Relaxed structures: B5P2BiSb2

In B5P2BiSb2, every B atom was replaced by Al, Ga or In. Each began in the structure of B5P2BiSb2, and the atoms and the lattice relaxed within its symmetry.

Al5P2BiSb2 (R3m), relaxed in PBEsol (VASP):
{"group": "R3m", "cell": {"a": 4.179, "c": 51.528}, "sites": [["Al", "3a", 0, 0, 0.2002], ["Al", "3a", 0, 0, 0.404], ["Al", "3a", 0, 0, 0.5921], ["Al", "3a", 0, 0, 0.8082], ["Al", "3a", 0, 0, 0.9964], ["Bi", "3a", 0, 0, 0.0492], ["P", "3a", 0, 0, 0.2463], ["P", "3a", 0, 0, 0.8542], ["Sb", "3a", 0, 0, 0.4554], ["Sb", "3a", 0, 0, 0.6439]]}

Ga5P2BiSb2 (R3m), relaxed in PBEsol (VASP):
{"group": "R3m", "cell": {"a": 4.161, "c": 51.247}, "sites": [["Bi", "3a", 0, 0, 0.0494], ["Ga", "3a", 0, 0, 0.2], ["Ga", "3a", 0, 0, 0.4043], ["Ga", "3a", 0, 0, 0.5924], ["Ga", "3a", 0, 0, 0.8078], ["Ga", "3a", 0, 0, 0.9964], ["P", "3a", 0, 0, 0.2463], ["P", "3a", 0, 0, 0.8537], ["Sb", "3a", 0, 0, 0.4554], ["Sb", "3a", 0, 0, 0.6443]]}

In5P2BiSb2 (R3m), relaxed in PBEsol (VASP):
{"group": "R3m", "cell": {"a": 4.45, "c": 54.835}, "sites": [["Bi", "3a", 0, 0, 0.9509], ["In", "3a", 0, 0, 0.0035], ["In", "3a", 0, 0, 0.1924], ["In", "3a", 0, 0, 0.4074], ["In", "3a", 0, 0, 0.5959], ["In", "3a", 0, 0, 0.8], ["P", "3a", 0, 0, 0.146], ["P", "3a", 0, 0, 0.7532], ["Sb", "3a", 0, 0, 0.3557], ["Sb", "3a", 0, 0, 0.5449]]}
